Relaxed structures: Cd3Hg3Se5Te

The amount of In in Cd3Hg3Se5Te was varied, by putting it in place of one Hg atom (site 1 of 3) in cells of 36 and 24 atoms. In each cell the atoms and the lattice relaxed.

In substituting for Hg (site 1 of 3) in Cd3Hg3Se5Te (P3m1), 11.1% In, relaxed in r2SCAN (VASP):
{"group": "P31m", "cell": {"a": 7.678, "c": 21.541}, "sites": [["Cd", "1a", 0, 0, 0.5041], ["Cd", "2b", "1/3", "2/3", 0.5022], ["Cd", "3c", 0, 0.6655, 0.6645], ["Cd", "3c", 0, 0.669, 0.9862], ["Hg", "1a", 0, 0, 0.8226], ["Hg", "2b", "1/3", "2/3", 0.1794], ["Hg", "2b", "1/3", "2/3", 0.8259], ["Hg", "3c", 0, 0.6655, 0.3399], ["In", "1a", 0, 0, 0.1744], ["Se", "1a", 0, 0, 0.2961], ["Se", "1a", 0, 0, 0.6277], ["Se", "1a", 0, 0, 0.9513], ["Se", "2b", "1/3", "2/3", 0.3015], ["Se", "2b", "1/3", "2/3", 0.6263], ["Se", "2b", "1/3", "2/3", 0.9538], ["Se", "3c", 0, 0.6653, 0.7889], ["Se", "3c", 0, 0.6682, 0.4648], ["Te", "3c", 0, 0.6665, 0.1226]]}

In substituting for Hg (site 1 of 3) in Cd3Hg3Se5Te (P3m1), 11.1% In, relaxed in PBEsol (VASP):
{"group": "P31m", "cell": {"a": 7.613, "c": 21.366}, "sites": [["Cd", "1a", 0, 0, 0.504], ["Cd", "2b", "1/3", "2/3", 0.5023], ["Cd", "3c", 0, 0.6656, 0.6645], ["Cd", "3c", 0, 0.6689, 0.9864], ["Hg", "1a", 0, 0, 0.8231], ["Hg", "2b", "1/3", "2/3", 0.179], ["Hg", "2b", "1/3", "2/3", 0.8261], ["Hg", "3c", 0, 0.6654, 0.3398], ["In", "1a", 0, 0, 0.1747], ["Se", "1a", 0, 0, 0.2973], ["Se", "1a", 0, 0, 0.6277], ["Se", "1a", 0, 0, 0.9512], ["Se", "2b", "1/3", "2/3", 0.3012], ["Se", "2b", "1/3", "2/3", 0.6264], ["Se", "2b", "1/3", "2/3", 0.9536], ["Se", "3c", 0, 0.6654, 0.789], ["Se", "3c", 0, 0.668, 0.4646], ["Te", "3c", 0, 0.6656, 0.1222]]}

In substituting for Hg (site 1 of 3) in Cd3Hg3Se5Te (P3m1), 16.7% In, relaxed in r2SCAN (VASP):
24
Lattice="4.414 0 0 -2.207 3.8226 0 0 0 43.5783" pbc="T T T"
Te 0 2.548 2.505
In 2.207 1.274 3.89
Se 2.207 1.274 6.557
Hg 0 2.548 7.582
Se 0 2.548 10.257
Cd 2.207 1.274 11.107
Se 2.207 1.274 13.764
Cd 0 2.548 14.604
Se 0 2.548 17.266
Hg 2.207 1.274 18.132
Se 2.207 1.274 20.824
Cd 0 2.548 21.647
Te 0 2.548 24.499
Hg 2.207 1.274 25.625
Se 2.207 1.274 28.302
Hg 0 2.548 29.14
Se 0 2.548 31.857
Cd 2.207 1.274 32.655
Se 2.207 1.274 35.347
Cd 0 2.548 36.14
Se 0 2.548 38.841
Hg 2.207 1.274 39.63
Se 2.207 1.274 42.393
Cd 0 2.548 43.134

In substituting for Hg (site 1 of 3) in Cd3Hg3Se5Te (P3m1), 16.7% In, relaxed in PBEsol (VASP):
24
Lattice="4.381 0 0 -2.1905 3.794 0 0 0 43.1803" pbc="T T T"
Te 0 2.529 2.487
In 2.19 1.265 3.862
Se 2.19 1.265 6.522
Hg 0 2.529 7.495
Se 0 2.529 10.148
Cd 2.19 1.265 10.992
Se 2.19 1.265 13.628
Cd 0 2.529 14.459
Se 0 2.529 17.102
Hg 2.19 1.265 17.958
Se 2.19 1.265 20.628
Cd 0 2.529 21.448
Te 0 2.529 24.27
Hg 2.19 1.265 25.385
Se 2.19 1.265 28.037
Hg 0 2.529 28.877
Se 0 2.529 31.564
Cd 2.19 1.265 32.365
Se 2.19 1.265 35.03
Cd 0 2.529 35.822
Se 0 2.529 38.497
Hg 2.19 1.265 39.281
Se 2.19 1.265 42.017
Cd 0 2.529 42.748
